Relaxed structures: InScS3

One point defect at a time was put into InScS3: S vacancy (4-fold site); Sc vacancy; In interstitial. The perfect cell has 30 atoms. Its lattice was held, and the atoms relaxed.

A neutral S vacancy (4-fold site) in InScS3 (P63/mmc), 30-atom cell, spin-polarized, relaxed in PBE (VASP):
{"group": "P31m", "cell": {"a": 7.211, "c": 15.737}, "sites": [["In", "3c", 0, 0.3428, 0.0046], ["In", "3c", 0, 0.3864, 0.4868], ["S", "1a", 0, 0, 0.9291], ["S", "2b", "1/3", "2/3", 0.5799], ["S", "2b", "1/3", "2/3", 0.9156], ["S", "3c", 0, 0.3211, 0.7343], ["S", "3c", 0, 0.3514, 0.2577], ["S", "3c", 0, 0.6705, 0.0856], ["S", "3c", 0, 0.7125, 0.4203], ["Sc", "1a", 0, 0, 0.7764], ["Sc", "2b", "1/3", "2/3", 0.7499], ["Sc", "3c", 0, 0.6834, 0.2507]]}

A neutral Sc vacancy in InScS3 (P63/mmc), 30-atom cell, spin-polarized, relaxed in PBE (VASP):
{"group": "P-62m", "cell": {"a": 7.211, "c": 15.737}, "sites": [["In", "6i", 0, 0.6731, 0.2478], ["S", "2e", 0, 0, 0.1673], ["S", "3f", 0, 0.6847, 0], ["S", "3g", 0, 0.6689, 0.5], ["S", "4h", "1/3", "2/3", 0.1666], ["S", "6i", 0, 0.3384, 0.3341], ["Sc", "2c", "1/3", "2/3", 0], ["Sc", "3g", 0, 0.3356, 0.5]]}

A neutral In interstitial in InScS3 (P63/mmc), 30-atom cell, relaxed in PBE (VASP):
{"group": "P31m", "cell": {"a": 7.211, "c": 15.737}, "sites": [["In", "1a", 0, 0, 0.0027], ["In", "1a", 0, 0, 0.4173], ["In", "1a", 0, 0, 0.5881], ["In", "2b", "1/3", "2/3", 0.0027], ["In", "2b", "1/3", "2/3", 0.5027], ["S", "1a", 0, 0, 0.2524], ["S", "1a", 0, 0, 0.7529], ["S", "2b", "1/3", "2/3", 0.2419], ["S", "2b", "1/3", "2/3", 0.7635], ["S", "3c", 0, 0.3314, 0.083], ["S", "3c", 0, 0.3741, 0.4105], ["S", "3c", 0, 0.6257, 0.5948], ["S", "3c", 0, 0.6687, 0.9223], ["Sc", "3c", 0, 0.3425, 0.2464], ["Sc", "3c", 0, 0.6575, 0.759]]}
